Crystal record: MoBrCl3 (C2/m)

MoBrCl3 was modelled from MoBr4 (C2/m) by replacing 75% of the Br by Cl in an ordered pattern.

r2SCAN+rVV10: meta-GGA DFT, gave the structure
HSE06: hybrid DFT, at the r2SCAN+rVV10 geometry
rVV10: plane-wave DFT, relaxed for itself

Computing times, on virtual CPUs of a shared AMD EPYC server
Method | k-points | One run
r2SCAN+rVV10 | 6×6×5 | 1.9 min on 1 CPU
rVV10 | 6×6×5 | 78 s on 1 CPU
HSE06 | 6×6×5 | 61 s on 6 CPUs
PBEsol+DMFT (w2dynamics) | 6×6×6 | not given
One run is the wall time to compute the 10-atom cell from scratch, at fixed geometry with those k-points, plus any analysis of its bands, orbitals and charges, which differs between methods. DMFT's k-points and times are for primitive cells, which can have fewer atoms, and one run covers its bands and all the iterations of its loop.

The formation energy's elemental references include the Br2 molecule.

The crystal is monoclinic (C2/m). Its primitive cell in extended XYZ format, in Å:
10
Lattice="-3.8246 -3.3163 -4.5962 -3.8246 3.3163 -4.5962 8.0204 0 0.1164" pbc="T T T"
Cl -0.081 0 -1.955
Cl 0.453 0 -7.121
Cl -1.549 -1.769 -4.696
Cl 1.92 1.769 -4.38
Cl 1.92 -1.769 -4.38
Cl -1.549 1.769 -4.696
Br 4.27 0 -2.73
Br -3.899 0 -6.346
Mo -3.825 -1.992 -4.596
Mo -3.825 1.992 -4.596

Property | Method and value
Band gap (eV) | r2SCAN+rVV10 gives 0.19, HSE06 gives 0.97, rVV10 gives 0.00
Formation energy (eV/atom) | r2SCAN+rVV10 gives −1.084, rVV10 gives −1.031
Volume per atom (Å³) | r2SCAN+rVV10 gives 24.15, rVV10 gives 24.34
Bulk modulus (GPa) | r2SCAN+rVV10 gives 21, rVV10 gives 23
Harmonic-mean hole mass (m_e) | HSE06 gives 1.75
Shear modulus (GPa) | r2SCAN+rVV10 gives 10, rVV10 gives 10

Dynamical mean-field theory (PBEsol+DMFT in w2dynamics; U = 3.7 eV and J = 0.53 eV on Mo d; a static U of 3 eV on Br p and 4 eV on Cl p) describes the paramagnet at 600 K. Such results depend on U and J, and some true Mott insulators stay metals. The paramagnet is a metal whose quasiparticles are damped, so its mass enhancement is rough. It has a mass enhancement of 1.5 and no large unscreened d moment.

At 0 K, rVV10 finds no imaginary vibration at the zone centre.